Crystal record: AuInAsCl (P3m1)

This crystal was built from AuInAsI (P3m1; itself made from CdSe by substitution) by replacing I by Cl.

Method
We optimised the atoms and lattice with plane-wave PBE+D3(BJ) in Quantum ESPRESSO, keeping the symmetry.

Computing times, on virtual CPUs of a shared server
Method | k-points | One run
PBE+D3(BJ) (Quantum ESPRESSO) | 10×10×5 | 1.8 min on 4 CPUs
rSCAN (VASP) | 10×10×5 | not given
One run is the wall time to compute the 4-atom cell from scratch, at fixed geometry with those k-points, plus any analysis of its bands, orbitals and charges, which differs between methods.

A machine-learned potential finds that this structure, once disturbed, distorts and gains at least 149 meV per atom. The density of states is a broadened average over interpolated bands, and can be 20% or more from the value at the Fermi level itself. The Fermi velocity is from interpolated bands, which at times puts it 10 to 20% too low.

Structure
data_AuInAsCl
_symmetry_space_group_name_H-M 'P3m1'
_symmetry_Int_Tables_number 156
_cell_length_a 4.319
_cell_length_b 4.319
_cell_length_c 7.208
_cell_angle_alpha 90
_cell_angle_beta 90
_cell_angle_gamma 120
loop_
_atom_site_label
_atom_site_fract_x
_atom_site_fract_y
_atom_site_fract_z
As1 0.3333 0.6667 0.9196
In1 0.3333 0.6667 0.5484
Cl1 0 0 0.3756
Au1 0 0 0.9081

Properties
Property | PBE+D3(BJ)
Formation energy (eV/atom) | −0.115
Volume per atom (Å³) | 29.12
Density of states at E_F (states/eV per atom) | 0.45
Mean Fermi velocity (10⁵ m/s) | 4.0

It has no band gap in PBE+D3(BJ).